Relaxed structures: HfNi6Sn

In HfNi6Sn, every Sn atom was replaced by Al or Ge. Each began in the structure of HfNi6Sn, and the atoms and the lattice relaxed within its symmetry.

HfNi6Sn (P-6m2), relaxed in PBEsol (our DFT code):
{"group": "P-6m2", "cell": {"a": 5.222, "c": 4.211}, "sites": [["Hf", "1e", "2/3", "1/3", 0], ["Ni", "3j", 0.1744, 0.3489, 0], ["Ni", "3k", 0.0181, 0.5091, 0.5], ["Sn", "1b", 0, 0, 0.5]]}

HfNi6Sn (P-6m2), relaxed in rev-vdW-DF2 (VASP):
{"group": "P-6m2", "cell": {"a": 5.259, "c": 4.243}, "sites": [["Hf", "1e", "2/3", "1/3", 0], ["Ni", "3j", 0.1743, 0.3486, 0], ["Ni", "3k", 0.0171, 0.5085, 0.5], ["Sn", "1b", 0, 0, 0.5]]}

HfNi6Sn (P-6m2), relaxed in SCAN+rVV10 (VASP):
{"group": "P-6m2", "cell": {"a": 5.196, "c": 4.204}, "sites": [["Hf", "1e", "2/3", "1/3", 0], ["Ni", "3j", 0.1747, 0.3494, 0], ["Ni", "3k", 0.019, 0.5095, 0.5], ["Sn", "1b", 0, 0, 0.5]]}

HfNi6Sn (P-6m2), relaxed in r2SCAN+rVV10 (our DFT code):
{"group": "P-6m2", "cell": {"a": 5.219, "c": 4.21}, "sites": [["Hf", "1e", "2/3", "1/3", 0], ["Ni", "3j", 0.1745, 0.3489, 0], ["Ni", "3k", 0.0187, 0.5094, 0.5], ["Sn", "1b", 0, 0, 0.5]]}

HfNi6Sn (P-6m2), relaxed in HSE06 (our DFT code):
{"group": "P-6m2", "cell": {"a": 5.227, "c": 4.239}, "sites": [["Hf", "1e", "2/3", "1/3", 0], ["Ni", "3j", 0.1726, 0.3452, 0], ["Ni", "3k", 0.0159, 0.5079, 0.5], ["Sn", "1b", 0, 0, 0.5]]}

HfNi6Sn (P-6m2), relaxed in HSE12 (our DFT code):
{"group": "P-6m2", "cell": {"a": 5.212, "c": 4.233}, "sites": [["Hf", "1e", "2/3", "1/3", 0], ["Ni", "3j", 0.1721, 0.3441, 0], ["Ni", "3k", 0.0154, 0.5077, 0.5], ["Sn", "1b", 0, 0, 0.5]]}

HfNi6Sn (P-6m2), relaxed in AM05 (SIESTA):
{"group": "P-6m2", "cell": {"a": 5.22, "c": 4.208}, "sites": [["Hf", "1e", "2/3", "1/3", 0], ["Ni", "3j", 0.1749, 0.3498, 0], ["Ni", "3k", 0.0167, 0.5084, 0.5], ["Sn", "1b", 0, 0, 0.5]]}

HfNi6Al (P-6m2), relaxed in PBEsol (our DFT code):
{"group": "P-6m2", "cell": {"a": 5.137, "c": 4.115}, "sites": [["Al", "1b", 0, 0, 0.5], ["Hf", "1e", "2/3", "1/3", 0], ["Ni", "3j", 0.1689, 0.3379, 0], ["Ni", "3k", 0.0183, 0.5092, 0.5]]}

HfNi6Al (P-6m2), relaxed in rev-vdW-DF2 (VASP):
{"group": "P-6m2", "cell": {"a": 5.172, "c": 4.138}, "sites": [["Al", "1b", 0, 0, 0.5], ["Hf", "1e", "2/3", "1/3", 0], ["Ni", "3j", 0.1685, 0.3369, 0], ["Ni", "3k", 0.0176, 0.5088, 0.5]]}

HfNi6Al (P-6m2), relaxed in r2SCAN+rVV10 (our DFT code):
{"group": "P-6m2", "cell": {"a": 5.132, "c": 4.115}, "sites": [["Al", "1b", 0, 0, 0.5], ["Hf", "1e", "2/3", "1/3", 0], ["Ni", "3j", 0.169, 0.338, 0], ["Ni", "3k", 0.0188, 0.5094, 0.5]]}

HfNi6Al (P-6m2), relaxed in HSE06 (our DFT code):
{"group": "P-6m2", "cell": {"a": 5.161, "c": 4.112}, "sites": [["Al", "1b", 0, 0, 0.5], ["Hf", "1e", "2/3", "1/3", 0], ["Ni", "3j", 0.168, 0.336, 0], ["Ni", "3k", 0.0165, 0.5083, 0.5]]}

HfNi6Al (P-6m2), relaxed in HSE12 (our DFT code):
{"group": "P-6m2", "cell": {"a": 5.15, "c": 4.103}, "sites": [["Al", "1b", 0, 0, 0.5], ["Hf", "1e", "2/3", "1/3", 0], ["Ni", "3j", 0.1679, 0.3359, 0], ["Ni", "3k", 0.0161, 0.5081, 0.5]]}

HfNi6Ge (P-6m2), relaxed in PBEsol (our DFT code):
{"group": "P-6m2", "cell": {"a": 5.124, "c": 4.133}, "sites": [["Ge", "1b", 0, 0, 0.5], ["Hf", "1e", "2/3", "1/3", 0], ["Ni", "3j", 0.1675, 0.335, 0], ["Ni", "3k", 0.0172, 0.5086, 0.5]]}

HfNi6Ge (P-6m2), relaxed in rev-vdW-DF2 (VASP):
{"group": "P-6m2", "cell": {"a": 5.166, "c": 4.168}, "sites": [["Ge", "1b", 0, 0, 0.5], ["Hf", "1e", "2/3", "1/3", 0], ["Ni", "3j", 0.1676, 0.3353, 0], ["Ni", "3k", 0.0165, 0.5082, 0.5]]}

HfNi6Ge (P-6m2), relaxed in SCAN+rVV10 (VASP):
{"group": "P-6m2", "cell": {"a": 5.095, "c": 4.114}, "sites": [["Ge", "1b", 0, 0, 0.5], ["Hf", "1e", "2/3", "1/3", 0], ["Ni", "3j", 0.1672, 0.3344, 0], ["Ni", "3k", 0.0169, 0.5084, 0.5]]}

HfNi6Ge (P-6m2), relaxed in r2SCAN+rVV10 (our DFT code):
{"group": "P-6m2", "cell": {"a": 5.12, "c": 4.132}, "sites": [["Ge", "1b", 0, 0, 0.5], ["Hf", "1e", "2/3", "1/3", 0], ["Ni", "3j", 0.1674, 0.3348, 0], ["Ni", "3k", 0.0177, 0.5088, 0.5]]}

HfNi6Ge (P-6m2), relaxed in HSE06 (our DFT code):
{"group": "P-6m2", "cell": {"a": 5.136, "c": 4.146}, "sites": [["Ge", "1b", 0, 0, 0.5], ["Hf", "1e", "2/3", "1/3", 0], ["Ni", "3j", 0.1657, 0.3315, 0], ["Ni", "3k", 0.0157, 0.5079, 0.5]]}

HfNi6Ge (P-6m2), relaxed in HSE12 (our DFT code):
{"group": "P-6m2", "cell": {"a": 5.124, "c": 4.137}, "sites": [["Ge", "1b", 0, 0, 0.5], ["Hf", "1e", "2/3", "1/3", 0], ["Ni", "3j", 0.1654, 0.3308, 0], ["Ni", "3k", 0.0154, 0.5077, 0.5]]}

HfNi6Ge (P-6m2), relaxed in AM05 (SIESTA):
{"group": "P-6m2", "cell": {"a": 5.113, "c": 4.135}, "sites": [["Ge", "1b", 0, 0, 0.5], ["Hf", "1e", "2/3", "1/3", 0], ["Ni", "3j", 0.1678, 0.3356, 0], ["Ni", "3k", 0.016, 0.508, 0.5]]}

HfNi6Al (P-6m2), held on the lattice of HfNi6Sn, relaxed in r2SCAN (our DFT code):
{"group": "P-6m2", "cell": {"a": 5.239, "c": 4.223}, "sites": [["Al", "1b", 0, 0, 0.5], ["Hf", "1e", "2/3", "1/3", 0], ["Ni", "3j", 0.1694, 0.3388, 0], ["Ni", "3k", 0.0196, 0.5098, 0.5]]}

HfNi6Al (P-6m2), held on the lattice of HfNi6Sn, relaxed in PBEsol (our DFT code):
{"group": "P-6m2", "cell": {"a": 5.222, "c": 4.211}, "sites": [["Al", "1b", 0, 0, 0.5], ["Hf", "1e", "2/3", "1/3", 0], ["Ni", "3j", 0.1695, 0.3389, 0], ["Ni", "3k", 0.0189, 0.5095, 0.5]]}

HfNi6Al (P-6m2), held on the lattice of HfNi6Sn, relaxed in rev-vdW-DF2 (VASP):
{"group": "P-6m2", "cell": {"a": 5.259, "c": 4.243}, "sites": [["Al", "1b", 0, 0, 0.5], ["Hf", "1e", "2/3", "1/3", 0], ["Ni", "3j", 0.1689, 0.3379, 0], ["Ni", "3k", 0.0178, 0.5089, 0.5]]}

HfNi6Al (P-6m2), held on the lattice of HfNi6Sn, relaxed in r2SCAN+rVV10 (our DFT code):
{"group": "P-6m2", "cell": {"a": 5.219, "c": 4.21}, "sites": [["Al", "1b", 0, 0, 0.5], ["Hf", "1e", "2/3", "1/3", 0], ["Ni", "3j", 0.1695, 0.339, 0], ["Ni", "3k", 0.0195, 0.5097, 0.5]]}

HfNi6Al (P-6m2), held on the lattice of HfNi6Sn, relaxed in HSE06 (our DFT code):
{"group": "P-6m2", "cell": {"a": 5.227, "c": 4.239}, "sites": [["Al", "1b", 0, 0, 0.5], ["Hf", "1e", "2/3", "1/3", 0], ["Ni", "3j", 0.1684, 0.3368, 0], ["Ni", "3k", 0.016, 0.508, 0.5]]}

HfNi6Al (P-6m2), held on the lattice of HfNi6Sn, relaxed in HSE12 (our DFT code):
{"group": "P-6m2", "cell": {"a": 5.212, "c": 4.232}, "sites": [["Al", "1b", 0, 0, 0.5], ["Hf", "1e", "2/3", "1/3", 0], ["Ni", "3j", 0.1683, 0.3366, 0], ["Ni", "3k", 0.0155, 0.5077, 0.5]]}
